Crystal record: NbWFe2Co8 (P-4m2)

NbWFe2Co8 was modelled from NbFeCo4 (F-43m) by making a 1 + 1 superlattice of Nb and W (001) planes.

Method
Structure relaxed by PBEsol in our DFT code. Also run on that structure: the hybrid HSE06 (our DFT code) and r2SCAN (VASP). Relaxed separately: the machine-learned potential PET-OMat-S.

Computing times, on virtual CPUs of a shared AMD EPYC server
Method | k-points | One run
PBEsol (our DFT code) | 7×7×5 | 2.1 min on 1 CPU
r2SCAN (VASP) | 7×7×5 | not given
mBEEF (VASP) | 7×7×5 | not given
HSE06 (our DFT code) | 7×7×5 | 2.5 min on 16 CPUs
PET-OMat-S | n/a | under 1 s on 1 CPU
PBEsol+DMFT (w2dynamics) | 8×8×6 | not given
One run is the wall time to compute the 12-atom cell from scratch, at fixed geometry with those k-points, plus any analysis of its bands, orbitals and charges, which differs between methods. DMFT's k-points and times are for primitive cells, which can have fewer atoms, and one run covers its bands and all the iterations of its loop.

HSE06 tends to make a metal's bands too wide and its moments too large, so a GGA is often nearer to measurement. The density of states is a broadened average over interpolated bands, and can be 20% or more from the value at the Fermi level itself. The spins were started parallel, and another order may lie lower. The k-mesh alone can make changes of about 3% in the density of states, so its trend here is hardly resolved.

Structure
Tetragonal, P-4m2 (No. 115), with a = 4.590 Å, c = 6.495 Å
Fe 2g (1/2, 0, 0.243)
Co 4j (0, 0.246, 0.373), 4k (0.249, 1/2, 0.122)
W 1a (0, 0, 0)
Nb 1c (1/2, 1/2, 1/2)

Properties
Property | Method and value
Formation energy (eV/atom) | PBEsol gives −0.026, PET-OMat-S gives 0.007
Spin moment per atom (μB) | PBEsol gives 0.98, HSE06 gives 1.60, r2SCAN gives 1.35
Volume per atom (Å³) | PBEsol gives 11.40, PET-OMat-S gives 11.95
Bulk modulus (GPa) | PET-OMat-S gives 171
Density of states within 0.4 eV of E_F (states/eV per atom) | PBEsol gives 1.30, HSE06 gives 0.43, r2SCAN gives 1.05

It has no band gap in PBEsol, and the states at the Fermi level are mainly Co d. It has none in HSE06 either. Dynamical mean-field theory (PBEsol+DMFT in w2dynamics; U = 7.3 eV and J = 0.88 eV on Co d; U = 6.6 eV and J = 0.82 eV on Fe d; U = 3 eV and J = 0.48 eV on Nb d) describes the paramagnet at 600 K. Such results depend on U and J. The paramagnet is a bad metal, in which d electrons of Fe scatter too strongly to form quasiparticles, so it has no mass enhancement. It has unscreened d moments of up to 2.2 μB.

Stability
At 0 K, PET-OMat-S finds a vibration that is very soft or unstable.